SnAsBr (P3m1)

The starting structure is that of SnS2 (P-3m1), with S replaced by equal parts of As and Br in one ordered arrangement.

Structure relaxed by PBE+D3(BJ) in the program VASP. Also run on that structure: the hybrid HSE06 (VASP). Relaxed separately: LDA+SOC (our DFT code) and r2SCAN+D3(BJ)-ATM (our DFT code).

Computing times, on virtual CPUs of a shared Intel Xeon (Granite Rapids) server
Method | k-points | One run
PBE+D3(BJ) (VASP) | 11×11×7 | not given
LDA+SOC (our DFT code) | 11×11×7 | 1.9 min on 1 CPU
r2SCAN+D3(BJ)-ATM (our DFT code) | 11×11×7 | 89 s on 1 CPU
HSE06 (VASP) | 6×6×4 | not given
One run is the wall time to compute the 3-atom cell from scratch, at fixed geometry with those k-points, plus any analysis of its bands, orbitals and charges, which differs between methods.

A machine-learned potential finds that this structure, once disturbed, distorts and gains at least 89 meV per atom. The HSE06 k-mesh misses a band edge, which was reached by a step of 0.29 eV along the PBE+D3(BJ) bands. The formation energy's elemental references include the Br2 molecule. In r2SCAN+D3(BJ)-ATM, the conduction edge lies off the points of symmetry and was only roughly located, which at times puts the electron mass 10% or more off.

The crystal is trigonal (P3m1). Its primitive cell in POSCAR format:
SnAsBr
1.0
4.0217 0 0
-2.0108 3.4829 0
0 0 5.9828
As Br Sn
1 1 1
Direct
0.3333 0.6667 0.2522
0.6667 0.3333 0.7049
0 0 0.0429

Sn has 3 As at 2.64 and 3 Br at 3.08 Å.

Property | Method and value
Band gap (eV) | PBE+D3(BJ) gives 0.17, HSE06 gives 0.67, r2SCAN+D3(BJ)-ATM gives 0.56
Formation energy (eV/atom) | PBE+D3(BJ) gives −0.276, r2SCAN+D3(BJ)-ATM gives −0.316
Volume per atom (Å³) | PBE+D3(BJ) gives 27.93, LDA+SOC gives 26.35, r2SCAN+D3(BJ)-ATM gives 28.73
Harmonic-mean electron mass (m_e) | r2SCAN+D3(BJ)-ATM gives 0.423
Harmonic-mean hole mass (m_e) | r2SCAN+D3(BJ)-ATM gives 0.27

At 0 K, local-orbital rev-vdW-DF2 in the program CP2K finds no imaginary vibration at the zone centre.